Tetragonal Ti2NbCo6Al3 from first principles

The starting structure is that of TiCo2Al (P4/mmm), with 1/3 of the Ti replaced by Nb in one ordered arrangement.

How was it computed?
Our DFT code relaxed the cell in r2SCAN, with our DFT code's soft PAW datasets, plane waves to 500 eV, Gaussian smearing of 0.1 eV. A copy was also relaxed with PBEsol (our DFT code) and the machine-learned potential PET-OMat-S.

Computing times, on virtual CPUs of a shared AMD EPYC server
Method | k-points | One run
r2SCAN (our DFT code) | 12×12×2 | 2.3 min on 1 CPU
PBEsol (our DFT code) | 12×12×2 | 3.7 min on 1 CPU
r2SCAN (our DFT code, second run) | 12×12×2 | 94 s on 1 CPU
RPA@PBEsol (VASP) | n/a | not given
PET-OMat-S | n/a | under 1 s on 1 CPU
One run is the wall time to compute the 12-atom cell from scratch, at fixed geometry with those k-points, plus any analysis of its bands, orbitals and charges, which differs between methods. The RPA's time for a cell covers about twenty starts of its program, on the primitive cell and several k-meshes, which count as one run.

r2SCAN tends to overstate a metal's moments. The density of states is a broadened average over interpolated bands, and can be 20% or more from the value at the Fermi level itself. The spins were started parallel, and another order may lie lower.

Where are the atoms?
Tetragonal, P4/mmm (No. 123), with a = 2.940 Å, c = 17.531 Å
Al 2g (0, 0, 0.3281), 1a (0, 0, 0)
Ti 2g (0, 0, 0.1638)
Co 2h (1/2, 1/2, 0.2447), 2h (1/2, 1/2, 0.0816), 2h (1/2, 1/2, 0.4097)
Nb 1b (0, 0, 1/2)

What is known of its stability?
At 0 K, PBEsol finds no imaginary vibration at the zone centre. The RPA's numerical error is about 5 meV per atom in a crystal with a clear gap and 15 in one without, or at times three times that, so it doesn't resolve smaller differences. Its formation energies count from magnetic elements whose own energies can be 0.1 to 0.2 eV per atom off. In RPA@PBEsol (VASP), at the r2SCAN geometry and so with some strain energy, this crystal's formation energy from the elements is −0.396 eV/atom.

What does the calculation predict?
Formation energy (eV/atom): r2SCAN gives −0.454, PBEsol gives −0.491, PET-OMat-S gives −0.473
Spin moment per atom (μB): r2SCAN gives 0.38, PBEsol gives 0.00
Volume per atom (Å³): r2SCAN gives 12.63, PBEsol gives 12.14, PET-OMat-S gives 12.62
Bulk modulus (GPa): r2SCAN gives 175, PBEsol gives 200, PET-OMat-S gives 170
Density of states within 0.4 eV of E_F (states/eV per atom): r2SCAN gives 0.41, PBEsol gives 0.76

It has no band gap in r2SCAN. PBEsol in the program GPAW has no result, as it didn't converge within the allowed steps. The hybrid HSE06 in our DFT code has no result, as its electronic state failed the program's own checks.